Relaxed structures: MgZrN2

Films of MgZrN2 with (11-20) faces were cut to different thicknesses. Each has the bulk's composition, and bare surfaces. Indices refer to the conventional cell of the ordered crystal (R-3m). On the cubic axes of the simpler crystal in which Zr and Mg aren't told apart, (11-20) is of the type {110}. The in-plane lattice was held at the bulk's, and all atoms relaxed.

The (11-20) surface of MgZrN2 (R-3m), 4.8 Å film, relaxed in PBE (VASP):
12
Lattice="5.4752 -0.0006 0 -1.8983 5.2523 0 0 0 16.2199" pbc="T T F"
N 0.775 1.356 6.554
Zr -0.949 2.626 6.577
N 2.801 3.896 6.554
Mg 2.738 0 6.658
Zr 0 0 8.11
N 3.69 1.389 8.11
Mg 1.788 2.626 8.11
N -0.113 3.862 8.11
Mg 2.738 0 9.562
Zr -0.949 2.626 9.643
N 0.775 1.356 9.666
N 2.801 3.896 9.666

The (11-20) surface of MgZrN2 (R-3m), 6.4 Å film, relaxed in PBE (VASP):
16
Lattice="5.4752 -0.0006 0 -1.8983 5.2523 0 0 0 17.8299" pbc="T T F"
N 0.792 1.353 6.587
Zr -0.949 2.626 6.645
N 2.785 3.899 6.587
Mg 2.738 0 6.742
Zr 0 0 7.921
N 3.676 1.359 8.026
Mg 1.788 2.626 7.981
N -0.1 3.893 8.026
Mg 2.738 0 9.849
N 0.85 1.267 9.804
N 2.727 3.985 9.804
Zr -0.949 2.626 9.908
Mg 1.788 2.626 11.088
Zr 0 0 11.185
N 3.734 1.273 11.243
N -0.157 3.979 11.243

The (11-20) surface of MgZrN2 (R-3m), 8.0 Å film, relaxed in PBE (VASP):
20
Lattice="5.4752 -0.0006 0 -1.8983 5.2523 0 0 0 19.4398" pbc="T T F"
N 0.774 1.364 6.567
Zr -0.949 2.626 6.604
N 2.802 3.888 6.567
Mg 2.738 0 6.718
Zr 0 0 7.991
N 3.684 1.371 8.064
Mg 1.788 2.626 8.07
N -0.107 3.881 8.064
Mg 2.738 0 9.72
N 0.844 1.301 9.72
Zr -0.949 2.626 9.72
N 2.733 3.95 9.72
Zr 0 0 11.449
N 3.684 1.371 11.376
Mg 1.788 2.626 11.37
N -0.107 3.881 11.376
Mg 2.738 0 12.722
Zr -0.949 2.626 12.836
N 0.774 1.364 12.873
N 2.802 3.888 12.873

The (11-20) surface of MgZrN2 (R-3m), 9.7 Å film, relaxed in PBE (VASP):
24
Lattice="5.4752 -0.0006 0 -1.8983 5.2523 0 0 0 21.0498" pbc="T T F"
N 0.788 1.363 6.583
Zr -0.949 2.626 6.629
N 2.789 3.889 6.583
Mg 2.738 0 6.731
Zr 0 0 7.933
N 3.681 1.359 8.037
N -0.104 3.893 8.037
Mg 1.788 2.626 8.05
Mg 2.738 0 9.783
N 0.846 1.3 9.769
Zr -0.949 2.626 9.821
N 2.731 3.952 9.769
Zr 0 0 11.229
N 3.68 1.326 11.281
Mg 1.788 2.626 11.267
N -0.103 3.926 11.281
Mg 2.738 0 13
N 0.845 1.266 13.013
N 2.732 3.985 13.013
Zr -0.949 2.626 13.117
Mg 1.788 2.626 14.319
Zr 0 0 14.421
N 3.738 1.263 14.467
N -0.161 3.989 14.467
